Relaxed structures: Mg2Ir3Sb

Films of Mg2Ir3Sb with (10-10) faces were cut to different thicknesses. Each has the bulk's composition, and bare surfaces. Indices refer to the conventional cell of the ordered crystal (P-3m1). The in-plane lattice was held at the bulk's, and all atoms relaxed.

Mg2Ir3Sb (P-3m1), relaxed in PBEsol:
{"group": "P-3m1", "cell": {"a": 4.426, "c": 5.402}, "sites": [["Ir", "1a", 0, 0, 0], ["Ir", "2d", "1/3", "2/3", 0.6577], ["Mg", "2d", "1/3", "2/3", 0.1506], ["Sb", "1b", 0, 0, 0.5]]}

The (10-10) surface of Mg2Ir3Sb (P-3m1), 3.8 Å film, relaxed in r2SCAN:
6
Lattice="4.4341 0 0 0 5.4162 0 0 0 15.5555" pbc="T T F"
Mg 0 0.942 6.24
Ir 0 3.814 6.859
Ir 2.217 0 7.778
Sb 2.217 2.708 7.778
Ir 0 1.602 8.697
Mg 0 4.474 9.316

The (10-10) surface of Mg2Ir3Sb (P-3m1), 3.8 Å film, relaxed in PBEsol:
6
Lattice="4.4264 0 0 0 5.4015 0 0 0 15.5555" pbc="T T F"
Mg 0 0.98 6.165
Ir 0 3.861 6.921
Ir 2.213 0 7.778
Sb 2.213 2.701 7.778
Ir 0 1.54 8.635
Mg 0 4.422 9.391

The (10-10) surface of Mg2Ir3Sb (P-3m1), 7.7 Å film, relaxed in r2SCAN:
12
Lattice="4.4341 0 0 0 5.4162 0 0 0 19.3888" pbc="T T F"
Mg 0 0.989 6.415
Ir 0 3.754 6.779
Sb 2.217 2.789 7.641
Ir 2.217 0.152 7.723
Ir 0 1.914 9.119
Mg 0 4.671 9.127
Mg 2.217 0.746 10.262
Ir 2.217 3.502 10.27
Sb 0 2.628 11.748
Ir 0 5.264 11.666
Ir 2.217 1.662 12.61
Mg 2.217 4.427 12.973

The (10-10) surface of Mg2Ir3Sb (P-3m1), 7.7 Å film, relaxed in PBEsol:
12
Lattice="4.4264 0 0 0 5.4015 0 0 0 19.3888" pbc="T T F"
Mg 0 0.988 6.399
Ir 0 3.748 6.8
Sb 2.213 2.769 7.65
Ir 2.213 0.134 7.715
Ir 0 1.915 9.114
Mg 0 4.663 9.141
Mg 2.213 0.739 10.248
Ir 2.213 3.486 10.275
Sb 0 2.633 11.739
Ir 0 5.267 11.674
Ir 2.213 1.653 12.588
Mg 2.213 4.414 12.99

The (10-10) surface of Mg2Ir3Sb (P-3m1), 11.5 Å film, relaxed in r2SCAN:
18
Lattice="4.4341 0 0 0 5.4162 0 0 0 23.222" pbc="T T F"
Mg 0 0.961 6.408
Ir 0 3.727 6.812
Sb 2.217 2.757 7.619
Ir 2.217 0.125 7.734
Ir 0 1.88 9.11
Mg 0 4.672 9.107
Mg 2.217 0.82 10.305
Ir 2.217 3.548 10.313
Ir 0 0 11.611
Sb 0 2.708 11.611
Ir 2.217 1.868 12.909
Mg 2.217 4.596 12.917
Mg 0 0.745 14.115
Ir 0 3.536 14.112
Ir 2.217 5.291 15.488
Sb 2.217 2.659 15.603
Ir 0 1.689 16.41
Mg 0 4.456 16.814

The (10-10) surface of Mg2Ir3Sb (P-3m1), 11.5 Å film, relaxed in PBEsol:
18
Lattice="4.4264 0 0 0 5.4015 0 0 0 23.222" pbc="T T F"
Mg 0 0.966 6.396
Ir 0 3.727 6.827
Sb 2.213 2.751 7.637
Ir 2.213 0.121 7.734
Ir 0 1.882 9.109
Mg 0 4.664 9.118
Mg 2.213 0.818 10.307
Ir 2.213 3.535 10.315
Ir 0 0 11.611
Sb 0 2.701 11.611
Ir 2.213 1.867 12.907
Mg 2.213 4.584 12.915
Mg 0 0.738 14.104
Ir 0 3.52 14.113
Ir 2.213 5.281 15.488
Sb 2.213 2.651 15.585
Ir 0 1.674 16.395
Mg 0 4.436 16.826

The (10-10) surface of Mg2Ir3Sb (P-3m1), 15.3 Å film, relaxed in r2SCAN:
24
Lattice="4.4341 0 0 0 5.4162 0 0 0 27.0553" pbc="T T F"
Mg 0 0.978 6.401
Ir 0 3.746 6.815
Sb 2.217 2.772 7.605
Ir 2.217 0.145 7.73
Ir 0 1.894 9.108
Mg 0 4.685 9.113
Mg 2.217 0.826 10.287
Ir 2.217 3.548 10.334
Ir 0 0.029 11.637
Sb 0 2.727 11.602
Ir 2.217 1.842 12.908
Mg 2.217 4.597 12.866
Ir 0 3.574 14.147
Mg 0 0.819 14.189
Ir 2.217 5.387 15.419
Sb 2.217 2.689 15.453
Ir 0 1.868 16.721
Mg 0 4.59 16.768
Mg 2.217 0.731 17.943
Ir 2.217 3.522 17.947
Ir 0 5.271 19.326
Sb 0 2.645 19.45
Ir 2.217 1.67 20.24
Mg 2.217 4.439 20.654

The (10-10) surface of Mg2Ir3Sb (P-3m1), 15.3 Å film, relaxed in PBEsol:
24
Lattice="4.4264 0 0 0 5.4015 0 0 0 27.0553" pbc="T T F"
Mg 0 0.984 6.393
Ir 0 3.749 6.836
Sb 2.213 2.766 7.629
Ir 2.213 0.142 7.733
Ir 0 1.896 9.11
Mg 0 4.679 9.131
Mg 2.213 0.822 10.294
Ir 2.213 3.534 10.338
Ir 0 0.031 11.644
Sb 0 2.72 11.606
Ir 2.213 1.839 12.909
Mg 2.213 4.583 12.866
Ir 0 3.562 14.147
Mg 0 0.819 14.189
Sb 2.213 2.682 15.449
Ir 2.213 5.37 15.411
Ir 0 1.868 16.717
Mg 0 4.58 16.762
Mg 2.213 0.723 17.924
Ir 2.213 3.505 17.945
Ir 0 5.26 19.322
Sb 0 2.635 19.426
Ir 2.213 1.653 20.219
Mg 2.213 4.418 20.663
